Monoclinic Cs6GaBAs4 from first principles

This crystal was derived from Cs3BAs2 (C2/c) by replacing 50% of the B by Ga in an ordered pattern.

How was it computed?
We optimised the atoms and lattice with plane-wave r2SCAN in VASP, keeping the symmetry. We then ran the hybrid HSE06 (VASP) on the result. For comparison we relaxed it with PBEsol (GPAW).

Computing times, on virtual CPUs of a shared Intel Xeon server
Method | k-points | One run
r2SCAN (VASP) | 4×4×3 | not given
r2SCAN (GPAW) | 4×4×3 | 8.4 min on 8 CPUs
PBEsol (GPAW) | 4×4×3 | 2.5 min on 2 CPUs
r2SCAN+D3(BJ) (GPAW) | 4×4×3 | 5.9 min on 4 CPUs
MS0 (VASP) | 4×4×3 | not given
HSE06 (VASP) | 2×2×2 | not given
MN12-SX (VASP) | 2×2×2 | not given
One run is the wall time to compute the 12-atom cell from scratch, at fixed geometry with those k-points, plus any analysis of its bands, orbitals and charges, which differs between methods.

Where are the atoms?
The crystal is monoclinic (C2). Its primitive cell in extended XYZ format, in Å:
12
Lattice="5.2796 -5.052 0.0756 5.2796 5.052 0.0756 -3.5497 0 9.5502" pbc="T T T"
Ga 4.392 2.866 2.463
B 2.617 -2.876 7.238
As 4.23 -2.852 6.275
As 2.452 2.776 3.547
As 1.005 -2.852 8.201
As 6.333 2.776 1.379
Cs 4.392 -3.405 2.463
Cs 2.617 3.518 7.238
Cs 3.893 -0.485 9.422
Cs 3.009 0.51 0.087
Cs 1.341 -0.485 5.055
Cs 5.775 0.51 4.839

What is known of its stability?
At 0 K, PBEsol finds no imaginary vibration at the zone centre. Its r2SCAN energy of mixing from Cs3BAs2 and Cs3GaAs2 in the C2/c structure is +7 meV/atom.

What does the calculation predict?
Property | r2SCAN | HSE06 | PBEsol
Band gap (eV) | 1.72 | 1.96 | 1.36
Formation energy (eV/atom) | −0.563 | n/a | −0.369
Volume per atom (Å³) | 42.68 | n/a | 40.55
Bulk modulus (GPa) | 13 | n/a | 13
Harmonic-mean electron mass (m_e) | 0.367 | n/a | 0.321
Shear modulus (GPa) | 4 | n/a | 4

In r2SCAN the gap is indirect; the valence edge is mainly As p; the conduction edge is mainly As s and Cs s.